Relaxed structures: WTiO4

Films of WTiO4 with (001) faces were cut to different thicknesses. Each has the bulk's composition, and bare surfaces. Indices refer to the conventional cell of the ordered crystal (P21/c). On the tetragonal axes of the simpler crystal in which Ti and W aren't told apart, (001) is of the type {101}. The in-plane lattice was held at the bulk's, and all atoms relaxed.

The (001) surface of WTiO4 (P21/c), 4.9 Å film, relaxed in PBEsol (GPAW):
12
Lattice="5.5584 0 0 0 4.7509 0 0 0 16.9425" pbc="T T F"
O 5.389 3.598 6.301
O 2.527 3.633 6.855
Ti 4.137 2.739 7.203
O 5.342 1.172 7.5
W 0.98 4.306 7.749
O 2.343 1.181 8.158
O 4.798 3.556 8.784
W 0.603 1.931 9.193
O 1.8 3.548 9.443
Ti 3.004 0.363 9.74
O 4.615 1.257 10.087
O 1.752 1.222 10.642

The (001) surface of WTiO4 (P21/c), 7.4 Å film, relaxed in PBEsol (GPAW):
18
Lattice="5.5584 0 0 0 4.7509 0 0 0 19.3955" pbc="T T F"
O 2.731 3.413 6.57
O 5.538 3.739 6.554
W 1.476 4.518 7.298
Ti 4.261 2.449 7.441
O 2.989 1.008 7.844
O 0.275 1.318 7.935
O 4.119 3.406 9.035
O 1.342 3.726 8.984
Ti 2.908 0 9.698
W 0.129 2.375 9.698
O 4.474 1.025 10.412
O 1.697 1.345 10.36
O 5.541 3.433 11.46
O 2.827 3.743 11.551
Ti 1.554 2.302 11.955
W 4.34 0.233 12.097
O 0.278 1.012 12.842
O 3.084 1.338 12.826

The (001) surface of WTiO4 (P21/c), 9.8 Å film, relaxed in PBEsol (GPAW):
24
Lattice="5.5584 0 0 0 4.7509 0 0 0 21.8485" pbc="T T F"
O 5.076 3.602 6.388
O 2.273 3.302 6.811
W 0.883 4.211 7.445
Ti 4.005 2.416 7.514
O 0.042 1.174 7.898
O 2.822 0.898 7.96
O 3.87 3.421 9.123
O 1.223 4.009 9.31
W 0.015 2.477 9.54
Ti 2.878 0.332 9.719
O 1.654 1.646 10.332
O 4.561 1.018 10.42
O 5.488 3.393 11.429
O 2.836 4.021 11.516
Ti 1.613 2.707 12.129
W 4.476 0.101 12.308
O 3.267 1.634 12.539
O 0.62 1.045 12.725
O 1.669 3.274 13.889
O 4.449 3.549 13.951
Ti 0.486 0.04 14.334
W 3.608 1.836 14.404
O 2.218 0.927 15.038
O 4.973 1.226 15.461
